Relaxed structures: La3Y3Bi3Te2Se

Hydrostatic pressure was applied to La3Y3Bi3Te2Se. The atoms and the lattice relaxed at each pressure.

La3Y3Bi3Te2Se (Cm), relaxed in HISS (our DFT code):
{"group": "Cm", "cell": {"a": 7.777, "b": 13.417, "c": 7.722, "beta": 109.58}, "sites": [["Bi", "2a", 0.2535, 0.5, 0.264], ["Bi", "4b", 0.2554, 0.1716, 0.264], ["La", "2a", 0.01, 0, 0.0001], ["La", "4b", 0.4926, 0.1618, 0.994], ["Se", "2a", 0.2442, 0, 0.7329], ["Te", "4b", 0.2441, 0.3346, 0.7323], ["Y", "2a", 0.4856, 0, 0.4991], ["Y", "4b", 0.0088, 0.1598, 0.5044]]}

La3Y3Bi3Te2Se (Cm), relaxed in vdW-DF-cx (SIESTA):
{"group": "Cm", "cell": {"a": 7.727, "b": 13.332, "c": 7.673, "beta": 109.55}, "sites": [["Bi", "2a", 0.2532, 0.5, 0.2637], ["Bi", "4b", 0.2554, 0.172, 0.2637], ["La", "2a", 0.0096, 0, 0], ["La", "4b", 0.4923, 0.1619, 0.9927], ["Se", "2a", 0.2441, 0, 0.7331], ["Te", "4b", 0.2441, 0.3348, 0.7319], ["Y", "2a", 0.4856, 0, 0.4999], ["Y", "4b", 0.0095, 0.1598, 0.5061]]}

La3Y3Bi3Te2Se (Cm), at 1 GPa, relaxed in r2SCAN (our DFT code):
{"group": "Cm", "cell": {"a": 7.762, "b": 13.397, "c": 7.71, "beta": 109.57}, "sites": [["Bi", "2a", 0.2467, 0, 0.7367], ["Bi", "4b", 0.2449, 0.3284, 0.7366], ["La", "2a", 0.4903, 0.5, 0.0009], ["La", "4b", 0.0077, 0.3382, 0.0069], ["Se", "2a", 0.2557, 0.5, 0.2666], ["Te", "4b", 0.2557, 0.1654, 0.2673], ["Y", "2a", 0.0141, 0.5, 0.4996], ["Y", "4b", 0.4908, 0.3402, 0.4944]]}

La3Y3Bi3Te2Se (Cm), at 1 GPa, relaxed in PBEsol (our DFT code):
{"group": "Cm", "cell": {"a": 7.662, "b": 13.212, "c": 7.586, "beta": 109.59}, "sites": [["Bi", "2a", 0.2475, 0, 0.7371], ["Bi", "4b", 0.2447, 0.3274, 0.7372], ["La", "2a", 0.4903, 0.5, 0.002], ["La", "4b", 0.0089, 0.3383, 0.0103], ["Se", "2a", 0.2555, 0.5, 0.2652], ["Te", "4b", 0.2556, 0.1649, 0.2675], ["Y", "2a", 0.0152, 0.5, 0.4976], ["Y", "4b", 0.4889, 0.3408, 0.4912]]}

La3Y3Bi3Te2Se (Cm), at 1 GPa, relaxed in HSE06 (our DFT code):
{"group": "Cm", "cell": {"a": 7.738, "b": 13.344, "c": 7.668, "beta": 109.6}, "sites": [["Bi", "2a", 0.253, 0.5, 0.2636], ["Bi", "4b", 0.2554, 0.172, 0.2636], ["La", "2a", 0.01, 0, 0.9996], ["La", "4b", 0.492, 0.1617, 0.9924], ["Se", "2a", 0.2443, 0, 0.7338], ["Te", "4b", 0.2442, 0.3349, 0.7323], ["Y", "2a", 0.4851, 0, 0.5001], ["Y", "4b", 0.0097, 0.1595, 0.506]]}

La3Y3Bi3Te2Se (Cm), at 1 GPa, relaxed in HISS (our DFT code):
{"group": "Cm", "cell": {"a": 7.738, "b": 13.349, "c": 7.68, "beta": 109.58}, "sites": [["Bi", "2a", 0.2466, 0, 0.736], ["Bi", "4b", 0.2446, 0.3282, 0.736], ["La", "2a", 0.49, 0.5, 0], ["La", "4b", 0.0076, 0.3382, 0.0065], ["Se", "2a", 0.2558, 0.5, 0.267], ["Te", "4b", 0.2559, 0.1653, 0.2678], ["Y", "2a", 0.0144, 0.5, 0.5006], ["Y", "4b", 0.491, 0.3402, 0.4951]]}

La3Y3Bi3Te2Se (Cm), at 2 GPa, relaxed in r2SCAN (our DFT code):
{"group": "Cm", "cell": {"a": 7.724, "b": 13.329, "c": 7.67, "beta": 109.57}, "sites": [["Bi", "2a", 0.2533, 0.5, 0.2633], ["Bi", "4b", 0.2552, 0.1718, 0.2634], ["La", "2a", 0.0098, 0, 0.999], ["La", "4b", 0.4921, 0.1618, 0.9926], ["Se", "2a", 0.2443, 0, 0.7334], ["Te", "4b", 0.2443, 0.3347, 0.7326], ["Y", "2a", 0.4859, 0, 0.5006], ["Y", "4b", 0.0094, 0.1598, 0.5061]]}

La3Y3Bi3Te2Se (Cm), at 2 GPa, relaxed in PBEsol (our DFT code):
{"group": "Cm", "cell": {"a": 7.626, "b": 13.147, "c": 7.548, "beta": 109.58}, "sites": [["Bi", "2a", 0.2475, 0, 0.737], ["Bi", "4b", 0.2447, 0.3272, 0.7372], ["La", "2a", 0.4903, 0.5, 0.0021], ["La", "4b", 0.0091, 0.3383, 0.0107], ["Se", "2a", 0.2555, 0.5, 0.2651], ["Te", "4b", 0.2556, 0.1648, 0.2676], ["Y", "2a", 0.0152, 0.5, 0.4975], ["Y", "4b", 0.4887, 0.3407, 0.4909]]}

La3Y3Bi3Te2Se (Cm), at 2 GPa, relaxed in HSE06 (our DFT code):
{"group": "Cm", "cell": {"a": 7.701, "b": 13.276, "c": 7.628, "beta": 109.6}, "sites": [["Bi", "2a", 0.253, 0.5, 0.2636], ["Bi", "4b", 0.2554, 0.1722, 0.2635], ["La", "2a", 0.01, 0, 0.9995], ["La", "4b", 0.4918, 0.1617, 0.9919], ["Se", "2a", 0.2443, 0, 0.7339], ["Te", "4b", 0.2442, 0.335, 0.7323], ["Y", "2a", 0.4851, 0, 0.5004], ["Y", "4b", 0.0099, 0.1595, 0.5064]]}

La3Y3Bi3Te2Se (Cm), at 2 GPa, relaxed in HISS (our DFT code):
{"group": "Cm", "cell": {"a": 7.702, "b": 13.283, "c": 7.641, "beta": 109.58}, "sites": [["Bi", "2a", 0.2466, 0, 0.736], ["Bi", "4b", 0.2446, 0.3281, 0.736], ["La", "2a", 0.49, 0.5, 0.0002], ["La", "4b", 0.0078, 0.3382, 0.007], ["Se", "2a", 0.2558, 0.5, 0.2669], ["Te", "4b", 0.2559, 0.1652, 0.2679], ["Y", "2a", 0.0144, 0.5, 0.5004], ["Y", "4b", 0.4908, 0.3402, 0.4946]]}

La3Y3Bi3Te2Se (Cm), at 3 GPa, relaxed in r2SCAN (our DFT code):
{"group": "Cm", "cell": {"a": 7.688, "b": 13.265, "c": 7.633, "beta": 109.56}, "sites": [["Bi", "2a", 0.2532, 0.5, 0.2633], ["Bi", "4b", 0.2552, 0.172, 0.2634], ["La", "2a", 0.0098, 0, 0.9989], ["La", "4b", 0.4919, 0.1618, 0.9921], ["Se", "2a", 0.2443, 0, 0.7334], ["Te", "4b", 0.2443, 0.3348, 0.7326], ["Y", "2a", 0.4858, 0, 0.5008], ["Y", "4b", 0.0096, 0.1598, 0.5065]]}

La3Y3Bi3Te2Se (Cm), at 3 GPa, relaxed in PBEsol (our DFT code):
{"group": "Cm", "cell": {"a": 7.593, "b": 13.086, "c": 7.512, "beta": 109.58}, "sites": [["Bi", "2a", 0.2524, 0.5, 0.2631], ["Bi", "4b", 0.2554, 0.173, 0.2628], ["La", "2a", 0.0098, 0, 0.998], ["La", "4b", 0.4907, 0.1617, 0.9889], ["Se", "2a", 0.2444, 0, 0.7349], ["Te", "4b", 0.2444, 0.3353, 0.7323], ["Y", "2a", 0.4847, 0, 0.5026], ["Y", "4b", 0.0115, 0.1593, 0.5095]]}

La3Y3Bi3Te2Se (Cm), at 3 GPa, relaxed in HSE06 (our DFT code):
{"group": "Cm", "cell": {"a": 7.667, "b": 13.213, "c": 7.591, "beta": 109.59}, "sites": [["Bi", "2a", 0.2471, 0, 0.7364], ["Bi", "4b", 0.2445, 0.3276, 0.7365], ["La", "2a", 0.49, 0.5, 0.0006], ["La", "4b", 0.0083, 0.3383, 0.0086], ["Se", "2a", 0.2557, 0.5, 0.266], ["Te", "4b", 0.2558, 0.165, 0.2678], ["Y", "2a", 0.0149, 0.5, 0.4994], ["Y", "4b", 0.4899, 0.3404, 0.4931]]}

La3Y3Bi3Te2Se (Cm), at 3 GPa, relaxed in HISS (our DFT code):
{"group": "Cm", "cell": {"a": 7.668, "b": 13.221, "c": 7.605, "beta": 109.57}, "sites": [["Bi", "2a", 0.2467, 0, 0.736], ["Bi", "4b", 0.2445, 0.3279, 0.736], ["La", "2a", 0.4899, 0.5, 0.0003], ["La", "4b", 0.0079, 0.3382, 0.0075], ["Se", "2a", 0.2559, 0.5, 0.2669], ["Te", "4b", 0.2559, 0.1651, 0.2679], ["Y", "2a", 0.0145, 0.5, 0.5001], ["Y", "4b", 0.4906, 0.3402, 0.4941]]}

La3Y3Bi3Te2Se (Cm), at 4 GPa, relaxed in r2SCAN (our DFT code):
{"group": "Cm", "cell": {"a": 7.654, "b": 13.204, "c": 7.598, "beta": 109.55}, "sites": [["Bi", "2a", 0.2532, 0.5, 0.2633], ["Bi", "4b", 0.2552, 0.1722, 0.2634], ["La", "2a", 0.0099, 0, 0.9988], ["La", "4b", 0.4918, 0.1618, 0.9917], ["Se", "2a", 0.2443, 0, 0.7334], ["Te", "4b", 0.2443, 0.3349, 0.7325], ["Y", "2a", 0.4858, 0, 0.5009], ["Y", "4b", 0.0098, 0.1598, 0.5069]]}

La3Y3Bi3Te2Se (Cm), at 4 GPa, relaxed in PBEsol (our DFT code):
{"group": "Cm", "cell": {"a": 7.561, "b": 13.029, "c": 7.478, "beta": 109.57}, "sites": [["Bi", "2a", 0.2476, 0, 0.7369], ["Bi", "4b", 0.2446, 0.3268, 0.7372], ["La", "2a", 0.4901, 0.5, 0.002], ["La", "4b", 0.0094, 0.3383, 0.0114], ["Se", "2a", 0.2556, 0.5, 0.2651], ["Te", "4b", 0.2556, 0.1646, 0.2677], ["Y", "2a", 0.0154, 0.5, 0.4974], ["Y", "4b", 0.4884, 0.3407, 0.4902]]}

La3Y3Bi3Te2Se (Cm), at 4 GPa, relaxed in HSE06 (our DFT code):
{"group": "Cm", "cell": {"a": 7.634, "b": 13.155, "c": 7.555, "beta": 109.59}, "sites": [["Bi", "2a", 0.2529, 0.5, 0.2636], ["Bi", "4b", 0.2555, 0.1726, 0.2635], ["La", "2a", 0.0101, 0, 0.9993], ["La", "4b", 0.4915, 0.1617, 0.991], ["Se", "2a", 0.2443, 0, 0.734], ["Te", "4b", 0.2442, 0.3351, 0.7321], ["Y", "2a", 0.485, 0, 0.5007], ["Y", "4b", 0.0103, 0.1596, 0.5073]]}

La3Y3Bi3Te2Se (Cm), at 4 GPa, relaxed in HISS (our DFT code):
{"group": "Cm", "cell": {"a": 7.636, "b": 13.164, "c": 7.571, "beta": 109.57}, "sites": [["Bi", "2a", 0.2533, 0.5, 0.264], ["Bi", "4b", 0.2555, 0.1722, 0.264], ["La", "2a", 0.0101, 0, 0.9996], ["La", "4b", 0.4919, 0.1618, 0.9921], ["Se", "2a", 0.2441, 0, 0.7332], ["Te", "4b", 0.2441, 0.335, 0.732], ["Y", "2a", 0.4855, 0, 0.5], ["Y", "4b", 0.0096, 0.1598, 0.5063]]}

La3Y3Bi3Te2Se (Cm), at 4 GPa, relaxed in vdW-DF-cx (SIESTA):
{"group": "Cm", "cell": {"a": 7.587, "b": 13.091, "c": 7.528, "beta": 109.56}, "sites": [["Bi", "2a", 0.2531, 0.5, 0.2638], ["Bi", "4b", 0.2553, 0.1726, 0.2635], ["La", "2a", 0.0098, 0, 0.9995], ["La", "4b", 0.4916, 0.1619, 0.991], ["Se", "2a", 0.2441, 0, 0.7333], ["Te", "4b", 0.2442, 0.3352, 0.7319], ["Y", "2a", 0.4856, 0, 0.5006], ["Y", "4b", 0.0102, 0.1599, 0.5078]]}
